Relaxed structures: SnPbSeTe

In SnPbSeTe, one Sn atom in 7 was replaced by In, Sb or Bi. All runs used one cell of 28 atoms, in which the atoms and the lattice relaxed.

SnPbSeTe (R3m), relaxed in rVV10:
{"group": "R3m", "cell": {"a": 4.485, "c": 22.507}, "sites": [["Pb", "3a", 0, 0, 0.5106], ["Se", "3a", 0, 0, 0.2464], ["Sn", "3a", 0, 0, 0.9997], ["Te", "3a", 0, 0, 0.7434]]}

In substituting for Sn in SnPbSeTe (R3m), 1 in 7, relaxed in rVV10:
{"group": "R3", "cell": {"a": 11.873, "c": 22.074}, "sites": [["In", "3a", 0, 0, 0.0074], ["Pb", "3a", 0, 0, 0.4936], ["Pb", "9b", 0.0432, 0.8044, 0.1615], ["Pb", "9b", 0.1402, 0.428, 0.4929], ["Se", "3a", 0, 0, 0.7487], ["Se", "9b", 0.046, 0.809, 0.4152], ["Se", "9b", 0.1407, 0.4244, 0.7492], ["Sn", "9b", 0.0505, 0.8112, 0.671], ["Sn", "9b", 0.1448, 0.4276, 0.004], ["Te", "3a", 0, 0, 0.253], ["Te", "9b", 0.0486, 0.8087, 0.9189], ["Te", "9b", 0.1422, 0.4286, 0.2529]]}

Sb substituting for Sn in SnPbSeTe (R3m), 1 in 7, relaxed in rVV10:
{"group": "R3", "cell": {"a": 11.867, "c": 22.33}, "sites": [["Pb", "3a", 0, 0, 0.4914], ["Pb", "9b", 0.0491, 0.8112, 0.157], ["Pb", "9b", 0.1412, 0.4268, 0.4908], ["Sb", "3a", 0, 0, 0.9994], ["Se", "3a", 0, 0, 0.7517], ["Se", "9b", 0.0491, 0.8104, 0.4178], ["Se", "9b", 0.1458, 0.4351, 0.7503], ["Sn", "9b", 0.047, 0.8113, 0.6699], ["Sn", "9b", 0.1423, 0.4309, 0.003], ["Te", "3a", 0, 0, 0.2548], ["Te", "9b", 0.0445, 0.8135, 0.9236], ["Te", "9b", 0.1439, 0.4279, 0.2553]]}

Bi substituting for Sn in SnPbSeTe (R3m), 1 in 7, relaxed in rVV10 (doubtful):
{"group": "R3", "cell": {"a": 11.894, "c": 22.284}, "sites": [["Bi", "3a", 0, 0, 0.9974], ["Pb", "3a", 0, 0, 0.5085], ["Pb", "9b", 0.0497, 0.239, 0.1748], ["Pb", "9b", 0.1448, 0.7173, 0.5088], ["Se", "3a", 0, 0, 0.2489], ["Se", "9b", 0.0455, 0.2328, 0.9165], ["Se", "9b", 0.1438, 0.7156, 0.2494], ["Sn", "9b", 0.0441, 0.2352, 0.6636], ["Sn", "9b", 0.1436, 0.7123, 0.9967], ["Te", "3a", 0, 0, 0.7457], ["Te", "9b", 0.0481, 0.2382, 0.4118], ["Te", "9b", 0.1437, 0.7125, 0.7448]]}
